Relaxed structures: GeSi3O8

Biaxial strain was applied to GeSi3O8 in the (010) plane. Positive strain is tensile. Indices refer to the conventional cell of the ordered crystal (Cmmm). On the tetragonal axes of the simpler crystal in which Si and Ge aren't told apart, (010) is of the type {110}. The atoms and the rest of the lattice relaxed, so that the only stress is the imposed one.

GeSi3O8 (Cmmm), -3% biaxial strain in the (010) plane, relaxed in PBE:
{"group": "Cmmm", "cell": {"a": 5.868, "b": 6.156, "c": 5.329}, "sites": [["Ge", "2b", 0, 0.5, 0], ["O", "4i", 0, 0.1853, 0], ["O", "4j", 0, 0.1936, 0.5], ["O", "8o", 0.199, 0.5, 0.2622], ["Si", "2c", 0, 0.5, 0.5], ["Si", "4k", 0, 0, 0.254]]}

GeSi3O8 (Cmmm), -1.5% biaxial strain in the (010) plane, relaxed in PBE:
{"group": "Cmmm", "cell": {"a": 5.959, "b": 6.128, "c": 5.412}, "sites": [["Ge", "2b", 0, 0.5, 0], ["O", "4i", 0, 0.1849, 0], ["O", "4j", 0, 0.1931, 0.5], ["O", "8o", 0.1983, 0.5, 0.2621], ["Si", "2c", 0, 0.5, 0.5], ["Si", "4k", 0, 0, 0.2541]]}

GeSi3O8 (Cmmm), +1.5% biaxial strain in the (010) plane, relaxed in PBE:
{"group": "Cmmm", "cell": {"a": 6.076, "b": 6.14, "c": 5.577}, "sites": [["Ge", "2b", 0, 0.5, 0], ["O", "4g", 0.1843, 0, 0], ["O", "4h", 0.1924, 0, 0.5], ["O", "8n", 0, 0.3033, 0.262], ["Si", "2c", 0, 0.5, 0.5], ["Si", "4k", 0, 0, 0.2544]]}

GeSi3O8 (Cmmm), +3% biaxial strain in the (010) plane, relaxed in PBE:
{"group": "Cmmm", "cell": {"a": 6.053, "b": 6.231, "c": 5.659}, "sites": [["Ge", "2b", 0, 0.5, 0], ["O", "4g", 0.184, 0, 0], ["O", "4h", 0.1922, 0, 0.5], ["O", "8n", 0, 0.3041, 0.262], ["Si", "2c", 0, 0.5, 0.5], ["Si", "4k", 0, 0, 0.2545]]}

GeSi3O8 (Cmmm), +3% biaxial strain in the (010) plane, other dimensions held, relaxed in PBE:
{"group": "Cmmm", "cell": {"a": 6.101, "b": 6.231, "c": 5.659}, "sites": [["Ge", "2b", 0, 0.5, 0], ["O", "4g", 0.1836, 0, 0], ["O", "4h", 0.1915, 0, 0.5], ["O", "8n", 0, 0.3045, 0.2621], ["Si", "2c", 0, 0.5, 0.5], ["Si", "4k", 0, 0, 0.2545]]}
